Relaxed structures: CrMnTe2

In CrMnTe2, every Te atom was replaced by S or Se. Each began in the structure of CrMnTe2, and the atoms and the lattice relaxed within its symmetry.

CrMnSe2 (Imm2), held on the lattice of CrMnTe2, spin-polarized, relaxed in PBE (Quantum ESPRESSO):
{"group": "Imm2", "cell": {"a": 4.198, "b": 12.113, "c": 7.256}, "sites": [["Cr", "4d", 0, 0.3715, 0.999], ["Mn", "4d", 0, 0.12, 0.0004], ["Se", "2a", 0, 0, 0.6551], ["Se", "2b", 0, 0.5, 0.6813], ["Se", "4d", 0, 0.2545, 0.3324]]}
